Computed properties of Cu2InSn (P4/mmm)

This crystal was derived from Ag2InSn (P4/mmm; itself made from In by substitution) by replacing Ag by Cu.

The geometry is from PBEsol (GPAW, 550 eV cutoff) under symmetry constraints. Values from the machine-learned potential PET-OMat-S follow a separate relaxation.

Computing times, on virtual CPUs of a shared server
Method | k-points | One run
PBEsol (GPAW) | 8×8×8 | 87 s on 2 CPUs
PET-OMat-S | n/a | under 1 s on 1 CPU
One run is the wall time to compute the 4-atom cell from scratch, at fixed geometry with those k-points, plus any analysis of its bands, orbitals and charges, which differs between methods.

The cell's proportions changed by 24% as it relaxed. A machine-learned potential finds that this structure, once disturbed, distorts and gains at least 151 meV per atom. The density of states is a broadened average over interpolated bands, and can be 20% or more from the value at the Fermi level itself. In a related crystal, the density of states at E_F still moved on a denser k-mesh. The Fermi velocity is from interpolated bands, which at times puts it 10 to 20% too low.

Tetragonal, P4/mmm (No. 123), with a = 4.477 Å, c = 3.493 Å
Cu 2e (0, 1/2, 1/2)
In 1a (0, 0, 0)
Sn 1c (1/2, 1/2, 0)

Property | Method and value
Formation energy (eV/atom) | PBEsol gives 0.159, PET-OMat-S gives 0.170
Volume per atom (Å³) | PBEsol gives 17.50, PET-OMat-S gives 18.29
Density of states at E_F (states/eV per atom) | PBEsol gives 0.37
Mean Fermi velocity (10⁵ m/s) | PBEsol gives 10.3

It has no band gap in PBEsol.

At 0 K, PET-OMat-S finds it unstable, with imaginary vibration at the zone centre (down to 44i cm⁻¹). In PBEsol it is unstable against its elements.